Relaxed structures: ScInAlN3

One point defect at a time was put into ScInAlN3: N vacancy (next to 3 Al and 3 In); Al-on-In antisite. The perfect cell has 24 atoms. Its lattice was held, and the atoms relaxed.

A neutral Al-on-In antisite in ScInAlN3 (P3m1), 24-atom cell, relaxed in PBEsol (VASP):
{"group": "P3m1", "cell": {"a": 6.244, "c": 7.612}, "sites": [["Al", "1a", 0, 0, 0.3346], ["Al", "1c", "2/3", "1/3", 0.9935], ["Al", "3d", 0.1642, 0.3284, 0.0004], ["In", "3d", 0.5001, 0.0002, 0.328], ["N", "1a", 0, 0, 0.8477], ["N", "1b", "1/3", "2/3", 0.1381], ["N", "1c", "2/3", "1/3", 0.5119], ["N", "3d", 0.1581, 0.3163, 0.5], ["N", "3d", 0.3175, 0.1588, 0.1492], ["N", "3d", 0.5002, 0.0003, 0.8469], ["Sc", "1b", "1/3", "2/3", 0.6775], ["Sc", "3d", 0.3319, 0.166, 0.6744]]}
